Relaxed structures: W2S3Se

The amount of P in W2S3Se was varied, by putting it in place of one S atom (site 1 of 3) in cells of 24 and 12 atoms. In each cell the atoms and the lattice relaxed.

P substituting for S (site 1 of 3) in W2S3Se (P3m1), 8.33% P, relaxed in PBE+D3(BJ) (GPAW):
{"group": "P3m1", "cell": {"a": 6.384, "c": 12.134}, "sites": [["P", "1c", "2/3", "1/3", 0.3889], ["S", "1a", 0, 0, 0.6163], ["S", "1a", 0, 0, 0.8732], ["S", "3d", 0.0007, 0.5004, 0.8737], ["S", "3d", 0.167, 0.334, 0.3867], ["S", "3d", 0.5011, 0.0021, 0.6161], ["Se", "1c", "2/3", "1/3", 0.1178], ["Se", "3d", 0.1658, 0.3316, 0.1177], ["W", "1a", 0, 0, 0.2605], ["W", "1c", "2/3", "1/3", 0.7455], ["W", "3d", 0.1668, 0.3336, 0.7444], ["W", "3d", 0.5005, 0.001, 0.2607]]}

P substituting for S (site 1 of 3) in W2S3Se (P3m1), 16.7% P, spin-polarized, relaxed in PBE+D3(BJ) (GPAW):
12
Lattice="1.5917 -2.7569 0 -3.1834 0 0 0 0 -24.4001" pbc="T T T"
S 0 -1.838 -22.888
W 0 0 -21.322
S 0 -1.838 -19.759
S 0 0 -16.872
W 0 -1.838 -15.321
Se 0 0 -13.589
S 0 -1.838 -10.63
W 0 0 -9.067
S 0 -1.838 -7.496
P 0 0 -4.792
W 0 -1.838 -3.214
Se 0 0 -1.451
